Crystal record: HfNiAg (I4mm)

HfNiAg was derived from HfAuAg (I4mm) by replacing Au by Ni.

Our DFT code relaxed the cell in r2SCAN, with our DFT code's soft PAW datasets, plane waves to 500 eV, Gaussian smearing of 0.1 eV. A copy was also relaxed with PBEsol (our DFT code).

Computing times, on virtual CPUs of a shared AMD EPYC server
Method | k-points | One run
r2SCAN (our DFT code) | 10×10×10 | 42 s on 1 CPU
r2SCAN (VASP) | 10×10×10 | not given
PBEsol (our DFT code) | 10×10×10 | 25 s on 1 CPU
LAK (VASP) | 10×10×10 | not given
HSE06 (our DFT code) | 8×8×8 | 62 s on 2 CPUs
HSE12s (our DFT code) | 8×8×8 | 69 s on 2 CPUs
One run is the wall time to compute the 3-atom cell from scratch, at fixed geometry with those k-points, plus any analysis of its bands, orbitals and charges, which differs between methods.

The properties listed below are for a state with no moment on Ni. The plasma energy is the unscreened one, from the bands' slopes on the Fermi surface, which was sampled on a fine grid of its own, and not on the k-mesh. It is not the plasmon's energy, which is shifted by transitions between bands. Among metals that have been measured, Drude fits to optical data mostly come within 10% of such values for simple and noble metals. They are up to about 40% lower for transition metals and their compounds, and lower still for strongly correlated ones. The mean over directions is a root mean square. Spin-orbit coupling can matter with Hf: in tests on metals with 5d elements, it lowered the plasma energy by 5% typically and 17% at most. The product ρλ of resistivity and mean free path follows from the Fermi surface alone, which was sampled on a fine grid of its own, and not on the k-mesh. It assumes one mean free path λ for all electrons, and gives neither ρ nor λ by itself. The smaller it is, the less resistivity a thin film's or wire's surfaces add. As a guide to real films it is rough: among metals that have been measured, fits to resistivity against thickness match it for some, and are larger for most, at times tenfold. The mean over directions is a harmonic one. Spin-orbit coupling can matter with Hf: in tests on W and Pt, it raised ρλ by 10 to 25%.

Formation energy (eV/atom): r2SCAN gives −0.212, PBEsol gives −0.262
Volume per atom (Å³): r2SCAN gives 16.16, PBEsol gives 15.85
Drude plasma energy (mean over directions), in eV: r2SCAN gives 4.21, PBEsol gives 4.25
Resistivity times mean free path, ρλ (mean over directions), in 10⁻¹⁶ Ω m²: r2SCAN gives 16.1, PBEsol gives 14.9

It has no band gap in r2SCAN. It has none in HSE06 or HSE12s either. LAK in the program VASP disagrees on the formation energy, giving −0.090 eV/atom.

At 0 K, PBEsol finds no imaginary vibration in a supercell of 192 atoms.

The crystal is tetragonal (I4mm). Its primitive cell in fractional coordinates:
a, b, c = 3.326, 3.326, 4.974 Å; α, β, γ = 109.53°, 70.47°, 90°
Ag 0.326 0.674 0.348
Hf 0.013 0.987 0.974
Ni 0.6536 0.3464 0.6927